Relaxed structures: MoIrSiGe

Hydrostatic pressure was applied to MoIrSiGe. The atoms and the lattice relaxed at each pressure.

MoIrSiGe (Pmm2), relaxed in r2SCAN (VASP):
{"group": "Pmm2", "cell": {"a": 3.033, "b": 4.285, "c": 12.934}, "sites": [["Ge", "1c", 0.5, 0, 0.1703], ["Ge", "1c", 0.5, 0, 0.8267], ["Ge", "1d", 0.5, 0.5, 0.9977], ["Ir", "1a", 0, 0, 0.0072], ["Ir", "1a", 0, 0, 0.6596], ["Ir", "1b", 0, 0.5, 0.1665], ["Mo", "1a", 0, 0, 0.333], ["Mo", "1b", 0, 0.5, 0.5047], ["Mo", "1b", 0, 0.5, 0.8302], ["Si", "1c", 0.5, 0, 0.4957], ["Si", "1d", 0.5, 0.5, 0.3423], ["Si", "1d", 0.5, 0.5, 0.6661]]}

MoIrSiGe (Pmm2), at 3 GPa, relaxed in r2SCAN (VASP):
{"group": "Pmm2", "cell": {"a": 3.02, "b": 4.269, "c": 12.878}, "sites": [["Ge", "1c", 0.5, 0, 0.1704], ["Ge", "1c", 0.5, 0, 0.8269], ["Ge", "1d", 0.5, 0.5, 0.9976], ["Ir", "1a", 0, 0, 0.007], ["Ir", "1a", 0, 0, 0.6596], ["Ir", "1b", 0, 0.5, 0.1668], ["Mo", "1a", 0, 0, 0.3331], ["Mo", "1b", 0, 0.5, 0.5045], ["Mo", "1b", 0, 0.5, 0.8301], ["Si", "1c", 0.5, 0, 0.4959], ["Si", "1d", 0.5, 0.5, 0.342], ["Si", "1d", 0.5, 0.5, 0.6661]]}

MoIrSiGe (Pmm2), at 3 GPa, relaxed in PBE (VASP):
{"group": "Pmm2", "cell": {"a": 3.042, "b": 4.302, "c": 12.939}, "sites": [["Ge", "1c", 0.5, 0, 0.1708], ["Ge", "1c", 0.5, 0, 0.8274], ["Ge", "1d", 0.5, 0.5, 0.9974], ["Ir", "1a", 0, 0, 0.0069], ["Ir", "1a", 0, 0, 0.6589], ["Ir", "1b", 0, 0.5, 0.1679], ["Mo", "1a", 0, 0, 0.3341], ["Mo", "1b", 0, 0.5, 0.504], ["Mo", "1b", 0, 0.5, 0.8294], ["Si", "1c", 0.5, 0, 0.4965], ["Si", "1d", 0.5, 0.5, 0.3411], ["Si", "1d", 0.5, 0.5, 0.6655]]}

MoIrSiGe (Pmm2), at 6 GPa, relaxed in r2SCAN (VASP):
{"group": "Pmm2", "cell": {"a": 3.007, "b": 4.254, "c": 12.826}, "sites": [["Ge", "1c", 0.5, 0, 0.1705], ["Ge", "1c", 0.5, 0, 0.8272], ["Ge", "1d", 0.5, 0.5, 0.9975], ["Ir", "1a", 0, 0, 0.0068], ["Ir", "1a", 0, 0, 0.6597], ["Ir", "1b", 0, 0.5, 0.1669], ["Mo", "1a", 0, 0, 0.3331], ["Mo", "1b", 0, 0.5, 0.5044], ["Mo", "1b", 0, 0.5, 0.8301], ["Si", "1c", 0.5, 0, 0.496], ["Si", "1d", 0.5, 0.5, 0.3417], ["Si", "1d", 0.5, 0.5, 0.666]]}

MoIrSiGe (Pmm2), at 6 GPa, relaxed in PBE (VASP):
{"group": "Pmm2", "cell": {"a": 3.029, "b": 4.284, "c": 12.889}, "sites": [["Ge", "1c", 0.5, 0, 0.1709], ["Ge", "1c", 0.5, 0, 0.8276], ["Ge", "1d", 0.5, 0.5, 0.9973], ["Ir", "1a", 0, 0, 0.0067], ["Ir", "1a", 0, 0, 0.6591], ["Ir", "1b", 0, 0.5, 0.1679], ["Mo", "1a", 0, 0, 0.3341], ["Mo", "1b", 0, 0.5, 0.5039], ["Mo", "1b", 0, 0.5, 0.8294], ["Si", "1c", 0.5, 0, 0.4965], ["Si", "1d", 0.5, 0.5, 0.341], ["Si", "1d", 0.5, 0.5, 0.6656]]}

MoIrSiGe (Pmm2), at 9 GPa, relaxed in r2SCAN (VASP):
{"group": "Pmm2", "cell": {"a": 2.996, "b": 4.239, "c": 12.776}, "sites": [["Ge", "1c", 0.5, 0, 0.1706], ["Ge", "1c", 0.5, 0, 0.8274], ["Ge", "1d", 0.5, 0.5, 0.9975], ["Ir", "1a", 0, 0, 0.0066], ["Ir", "1a", 0, 0, 0.6598], ["Ir", "1b", 0, 0.5, 0.167], ["Mo", "1a", 0, 0, 0.3332], ["Mo", "1b", 0, 0.5, 0.5043], ["Mo", "1b", 0, 0.5, 0.8301], ["Si", "1c", 0.5, 0, 0.4961], ["Si", "1d", 0.5, 0.5, 0.3415], ["Si", "1d", 0.5, 0.5, 0.666]]}

MoIrSiGe (Pmm2), at 9 GPa, relaxed in PBE (VASP):
{"group": "Pmm2", "cell": {"a": 3.016, "b": 4.269, "c": 12.836}, "sites": [["Ge", "1c", 0.5, 0, 0.171], ["Ge", "1c", 0.5, 0, 0.8278], ["Ge", "1d", 0.5, 0.5, 0.9973], ["Ir", "1a", 0, 0, 0.0065], ["Ir", "1a", 0, 0, 0.6592], ["Ir", "1b", 0, 0.5, 0.1679], ["Mo", "1a", 0, 0, 0.3341], ["Mo", "1b", 0, 0.5, 0.5038], ["Mo", "1b", 0, 0.5, 0.8294], ["Si", "1c", 0.5, 0, 0.4966], ["Si", "1d", 0.5, 0.5, 0.3409], ["Si", "1d", 0.5, 0.5, 0.6655]]}
